Relaxed structures: Ir3CuZn4

The amount of Li in Ir3CuZn4 was varied, by putting it in place of one Zn atom in cells of 32, 16 and 8 atoms. In each cell the atoms and the lattice relaxed.

Ir3CuZn4 (I4/mmm), relaxed in PBEsol (our DFT code):
{"group": "I4/mmm", "cell": {"a": 4.208, "c": 11.892}, "sites": [["Cu", "2b", 0, 0, 0.5], ["Ir", "2a", 0, 0, 0], ["Ir", "4e", 0, 0, 0.248], ["Zn", "8g", 0, 0.5, 0.1241]]}

Ir3CuZn4 (I4/mmm), relaxed in HSE06 (our DFT code):
{"group": "I4/mmm", "cell": {"a": 4.242, "c": 11.976}, "sites": [["Cu", "2b", 0, 0, 0.5], ["Ir", "2a", 0, 0, 0], ["Ir", "4e", 0, 0, 0.248], ["Zn", "8g", 0, 0.5, 0.1256]]}

Ir3CuZn4 (I4/mmm), relaxed in HSE12 (our DFT code):
{"group": "I4/mmm", "cell": {"a": 4.238, "c": 11.962}, "sites": [["Cu", "2b", 0, 0, 0.5], ["Ir", "2a", 0, 0, 0], ["Ir", "4e", 0, 0, 0.2481], ["Zn", "8g", 0, 0.5, 0.1258]]}

Ir3CuZn4 (I4/mmm), relaxed in LDA (SIESTA):
{"group": "I4/mmm", "cell": {"a": 4.176, "c": 11.802}, "sites": [["Cu", "2b", 0, 0, 0.5], ["Ir", "2a", 0, 0, 0], ["Ir", "4e", 0, 0, 0.2484], ["Zn", "8g", 0, 0.5, 0.1237]]}

Li substituting for Zn in Ir3CuZn4 (I4/mmm), 6.25% Li, relaxed in r2SCAN (our DFT code):
32
Lattice="-4.2184 4.215 0 -4.2184 -4.215 0 0 4.215 11.9075" pbc="T T T"
Zn -4.218 -2.107 1.48
Zn -6.328 0 1.481
Zn -2.109 0 1.478
Zn -4.218 2.107 1.48
Ir -4.217 0 2.964
Ir -6.328 2.111 3
Ir -2.109 2.104 3
Ir -4.22 4.215 2.964
Zn -4.218 -2.107 4.485
Zn -6.328 0 4.486
Zn -2.109 0 4.505
Zn -4.218 2.107 4.485
Cu -4.199 0 5.975
Ir -6.328 2.1 5.962
Ir -2.109 2.115 5.962
Cu -4.238 4.215 5.975
Zn -4.218 2.107 7.429
Li -6.328 4.215 7.442
Zn -2.109 4.215 7.439
Zn -4.218 6.322 7.429
Ir -4.211 0 8.943
Ir -6.328 2.124 8.891
Ir -2.109 2.091 8.891
Ir -4.225 4.215 8.943
Zn -4.218 2.107 10.417
Zn -6.328 4.215 10.404
Zn -2.109 4.215 10.403
Zn -4.218 6.322 10.417
Ir -4.219 0 11.901
Cu -6.328 2.108 11.902
Cu -2.109 2.107 11.902
Ir -4.218 4.215 11.901

Li substituting for Zn in Ir3CuZn4 (I4/mmm), 6.25% Li, relaxed in PBEsol (our DFT code):
32
Lattice="-4.1938 4.19 0 -4.1938 -4.19 0 0 4.19 11.9156" pbc="T T T"
Zn -4.194 -2.095 1.477
Zn -6.291 0 1.475
Zn -2.097 0 1.478
Zn -4.194 2.095 1.477
Ir -4.194 0 2.959
Ir -6.291 2.097 3.009
Ir -2.097 2.093 3.009
Ir -4.194 4.19 2.959
Zn -4.194 -2.095 4.493
Zn -6.291 0 4.497
Zn -2.097 0 4.511
Zn -4.194 2.095 4.493
Cu -4.173 0 5.982
Ir -6.291 2.09 5.967
Ir -2.097 2.1 5.967
Cu -4.215 4.19 5.982
Zn -4.194 2.095 7.429
Li -6.291 4.19 7.436
Zn -2.097 4.19 7.441
Zn -4.194 6.285 7.429
Ir -6.291 2.115 8.89
Ir -2.097 2.075 8.89
Ir -4.184 0 8.954
Ir -4.204 4.19 8.954
Zn -4.194 2.095 10.428
Zn -6.291 4.19 10.42
Zn -2.097 4.19 10.41
Zn -4.194 6.285 10.428
Cu -2.097 2.097 11.91
Ir -4.191 4.19 11.909
Ir -0.003 4.19 11.909
Cu -2.097 6.283 11.91

Li substituting for Zn in Ir3CuZn4 (I4/mmm), 6.25% Li, relaxed in HSE06 (our DFT code):
32
Lattice="-4.2343 4.2324 0 -4.2343 -4.2324 0 0 4.2324 11.956" pbc="T T T"
Zn -4.234 -2.116 1.498
Zn -6.351 0 1.501
Zn -2.117 0 1.496
Zn -4.234 2.116 1.498
Ir -4.233 0 2.969
Ir -6.351 2.119 3.017
Ir -2.117 2.113 3.017
Ir -4.236 4.232 2.969
Zn -4.234 -2.116 4.492
Zn -6.351 0 4.497
Zn -2.117 0 4.506
Zn -4.234 2.116 4.492
Cu -4.203 0 6.009
Ir -6.351 2.112 5.987
Ir -2.117 2.12 5.987
Cu -4.265 4.232 6.009
Zn -4.234 2.116 7.472
Li -6.351 4.232 7.492
Zn -2.117 4.232 7.479
Zn -4.234 6.349 7.472
Ir -6.351 2.131 8.921
Ir -2.117 2.101 8.921
Ir -4.227 0 8.982
Ir -4.242 4.232 8.982
Zn -4.234 2.116 10.445
Zn -6.351 4.232 10.428
Zn -2.117 4.232 10.43
Zn -4.234 6.349 10.445
Ir -4.233 0 11.948
Cu -6.351 2.118 11.948
Cu -2.117 2.114 11.948
Ir -4.235 4.232 11.948

Li substituting for Zn in Ir3CuZn4 (I4/mmm), 6.25% Li, relaxed in HSE12 (our DFT code):
32
Lattice="-4.2294 4.2279 0 -4.2294 -4.2279 0 0 4.2279 11.9456" pbc="T T T"
Zn -4.229 -2.114 1.5
Zn -6.344 0 1.502
Zn -2.115 0 1.497
Zn -4.229 2.114 1.5
Ir -4.228 0 2.968
Ir -6.344 2.117 3.013
Ir -2.115 2.111 3.013
Ir -4.231 4.228 2.968
Zn -4.229 -2.114 4.485
Zn -6.344 0 4.49
Zn -2.115 0 4.499
Zn -4.229 2.114 4.485
Cu -4.199 0 6.003
Ir -6.344 2.11 5.981
Ir -2.115 2.118 5.981
Cu -4.26 4.228 6.003
Zn -4.229 2.114 7.468
Li -6.344 4.228 7.489
Zn -2.115 4.228 7.475
Zn -4.229 6.342 7.468
Ir -6.344 2.129 8.916
Ir -2.115 2.099 8.916
Ir -4.222 0 8.973
Ir -4.237 4.228 8.973
Zn -4.229 2.114 10.433
Zn -6.344 4.228 10.417
Zn -2.115 4.228 10.419
Zn -4.229 6.342 10.433
Ir -4.229 0 11.938
Cu -6.344 2.116 11.938
Cu -2.115 2.112 11.938
Ir -4.23 4.228 11.938

Li substituting for Zn in Ir3CuZn4 (I4/mmm), 12.5% Li, relaxed in r2SCAN (our DFT code):
16
Lattice="4.2064 4.1989 0 4.2069 -4.1995 0 -2.1032 -2.0994 -5.9594" pbc="T T T"
Ir 2.1 -6.291 -5.958
Ir 2.107 -2.108 -5.958
Cu 0.018 0.003 -5.943
Cu 4.189 -0.003 -5.943
Zn 2.104 -4.199 -4.471
Zn 0 -2.1 -4.49
Zn 4.207 -2.1 -4.479
Li 2.103 0 -4.475
Ir 2.1 -2.08 -3.016
Ir 0.01 -0.006 -2.961
Ir 4.197 0.005 -2.961
Ir 2.107 2.08 -3.016
Zn 4.207 -2.1 -1.48
Zn 2.103 0 -1.487
Zn 6.31 0 -1.498
Zn 4.207 2.099 -1.456

Li substituting for Zn in Ir3CuZn4 (I4/mmm), 12.5% Li, relaxed in PBEsol (our DFT code):
16
Lattice="4.1781 4.1696 0 4.1776 -4.1692 0 -2.089 -2.0848 -5.9748" pbc="T T T"
Ir 2.082 -6.246 -5.973
Ir 2.095 -2.093 -5.973
Cu 0.017 0.006 -5.956
Cu 4.161 -0.006 -5.956
Zn 2.089 -4.169 -4.484
Zn 0 -2.085 -4.509
Zn 4.178 -2.084 -4.493
Li 2.089 0 -4.5
Ir 2.084 -2.061 -3.032
Ir 0.014 -0.007 -2.962
Ir 4.164 0.007 -2.962
Ir 2.094 2.061 -3.032
Zn 4.178 -2.084 -1.479
Zn 2.089 0 -1.48
Zn 6.267 0 -1.501
Zn 4.178 2.085 -1.455

Li substituting for Zn in Ir3CuZn4 (I4/mmm), 12.5% Li, relaxed in HSE06 (our DFT code):
16
Lattice="4.2271 4.2228 0 4.2312 -4.2269 0 -2.1136 -2.1114 -5.9589" pbc="T T T"
Ir 2.115 -6.335 -5.958
Ir 2.118 -2.117 -5.958
Cu 0.032 0.002 -5.936
Cu 4.197 -0.004 -5.936
Zn 2.117 -4.226 -4.462
Zn 0.001 -2.112 -4.474
Zn 4.23 -2.114 -4.47
Li 2.115 -0.001 -4.454
Ir 2.115 -2.095 -3.018
Ir 0.011 -0.001 -2.963
Ir 4.218 -0.001 -2.963
Ir 2.114 2.093 -3.018
Zn 4.23 -2.114 -1.485
Zn 2.115 -0.001 -1.503
Zn 6.344 -0.003 -1.512
Zn 4.228 2.11 -1.48

Li substituting for Zn in Ir3CuZn4 (I4/mmm), 12.5% Li, relaxed in HSE12 (our DFT code):
16
Lattice="4.2219 4.2184 0 4.2268 -4.2233 0 -2.1109 -2.1092 -5.9535" pbc="T T T"
Cu 0.032 0.001 -5.931
Cu 4.192 -0.004 -5.931
Zn 2.115 -4.222 -4.457
Zn 0.001 -2.11 -4.467
Zn 4.226 -2.113 -4.464
Li 2.112 -0.001 -4.445
Ir 2.113 -2.094 -3.013
Ir 0.011 -0.001 -2.962
Ir 4.213 -0.002 -2.962
Ir 2.111 2.092 -3.013
Zn 4.226 -2.113 -1.485
Zn 2.112 -0.001 -1.504
Zn 6.336 -0.004 -1.512
Zn 4.223 2.108 -1.483
Ir 4.224 -4.221 0
Ir 4.227 -0.005 0

Li substituting for Zn in Ir3CuZn4 (I4/mmm), 25% Li, relaxed in r2SCAN (our DFT code):
8
Lattice="0 -4.1739 0 -4.1933 0 0 2.0967 -2.0869 -5.9397" pbc="T T T"
Cu 0 -4.174 -5.908
Ir -2.097 -2.087 -5.932
Li -2.097 -4.174 -4.456
Zn 0 -2.087 -4.477
Ir 0 -4.174 -2.956
Ir -2.097 -2.087 -3.023
Zn -2.097 -4.174 -1.499
Zn 0 -2.087 -1.448

Li substituting for Zn in Ir3CuZn4 (I4/mmm), 25% Li, relaxed in PBEsol (our DFT code):
8
Lattice="0 -4.1488 0 -4.1687 0 0 2.0843 -2.0744 -5.9408" pbc="T T T"
Cu 0 -4.149 -5.905
Ir -2.084 -2.074 -5.932
Li -2.084 -4.149 -4.465
Zn 0 -2.074 -4.482
Ir 0 -4.149 -2.951
Ir -2.084 -2.074 -3.031
Zn -2.084 -4.149 -1.494
Zn 0 -2.074 -1.444

Li substituting for Zn in Ir3CuZn4 (I4/mmm), 25% Li, relaxed in HSE06 (our DFT code):
8
Lattice="0 -4.2099 0 -4.2238 0 0 2.1119 -2.105 -5.913" pbc="T T T"
Cu 0 -4.21 -5.871
Ir -2.112 -2.105 -5.905
Li -2.112 -4.21 -4.418
Zn 0 -2.105 -4.444
Ir -2.112 -2.105 -3.014
Ir 0 -4.21 -2.945
Zn -2.112 -4.21 -1.508
Zn 0 -2.105 -1.459

Li substituting for Zn in Ir3CuZn4 (I4/mmm), 25% Li, relaxed in HSE12 (our DFT code):
8
Lattice="0 -4.2055 0 -4.2179 0 0 2.1089 -2.1028 -5.9099" pbc="T T T"
Cu 0 -4.206 -5.869
Ir -2.109 -2.103 -5.903
Li -2.109 -4.206 -4.413
Zn 0 -2.103 -4.441
Ir -2.109 -2.103 -3.009
Ir 0 -4.206 -2.946
Zn -2.109 -4.206 -1.509
Zn 0 -2.103 -1.461

Li substituting for Zn in Ir3CuZn4 (I4/mmm), 25% Li, relaxed in LDA (SIESTA):
8
Lattice="0 -4.1123 0 -4.1386 0 0 2.0693 -2.0561 -5.8915" pbc="T T T"
Cu 0 -4.112 -5.853
Ir -2.069 -2.056 -5.878
Li -2.069 -4.112 -4.43
Zn 0 -2.056 -4.449
Ir -2.069 -2.056 -3.007
Ir 0 -4.112 -2.935
Zn -2.069 -4.112 -1.48
Zn 0 -2.056 -1.425
